Computed properties of Ba3CaMg2 (P4/mmm)

The starting structure is a calculated one from the Alexandria database (agm003439378).

How was it computed?
r2SCAN: meta-GGA DFT (our DFT code), gave the structure
PBEsol: plane-wave DFT (our DFT code), relaxed for itself

Computing times, on virtual CPUs of a shared AMD EPYC server
Method | k-points | One run
r2SCAN (our DFT code) | 9×9×3 | 55 s on 1 CPU
PBEsol (our DFT code) | 9×9×3 | 27 s on 1 CPU
SCAN (GPAW) | 9×9×3 | not given
HSE06 (our DFT code) | 7×7×3 | 53 s on 4 CPUs
HISS+SOC (our DFT code) | 7×7×3 | 1.9 min on 16 CPUs
One run is the wall time to compute the 6-atom cell from scratch, at fixed geometry with those k-points, plus any analysis of its bands, orbitals and charges, which differs between methods.

The plasma energy is the unscreened one, from the bands' slopes on the Fermi surface, which was sampled on a fine grid of its own, and not on the k-mesh. It is not the plasmon's energy, which is shifted by transitions between bands. Among metals that have been measured, Drude fits to optical data mostly come within 10% of such values for simple and noble metals. They are up to about 40% lower for transition metals and their compounds, and lower still for strongly correlated ones. The mean over directions is a root mean square. The resistivity is only the part that phonons cause in a perfect, ordered crystal, by the Boltzmann equation with harmonic phonons and no thermal expansion. In tests, half of 74 compounds measured 1.1 to 2 times r2SCAN's value, or 1.2 to 2.1 times PBEsol's, in part from their defects. A quarter measured more, carbides often several times as much, and a few about a third less than was computed. The mean over directions is the inverse of the mean conductivity, and is near a polycrystal's value.

Where are the atoms?
The crystal is tetragonal (P4/mmm). Its primitive cell in fractional coordinates:
a, b, c = 4.359, 4.359, 14.616 Å; α, β, γ = 90°, 90°, 90°
Mg 0.5 0.5 0.1524
Mg 0.5 0.5 0.8476
Ca 0.5 0.5 0.5
Ba 0 0 0
Ba 0 0 0.2997
Ba 0 0 0.7003

What does the calculation predict?
Property | Method and value
Formation energy (eV/atom) | r2SCAN gives −0.027, PBEsol gives −0.037
Volume per atom (Å³) | r2SCAN gives 46.29, PBEsol gives 42.89
Resistivity from phonons at 300 K (mean over directions), in μΩ cm | r2SCAN gives 56.2, PBEsol gives 60.1
Drude plasma energy (mean over directions), in eV | r2SCAN gives 2.79, PBEsol gives 2.63

It has no band gap in r2SCAN. It has none in HSE06 or HISS+SOC either.

What is known of its stability?
At 0 K, r2SCAN finds no imaginary vibration in a supercell of 108 atoms.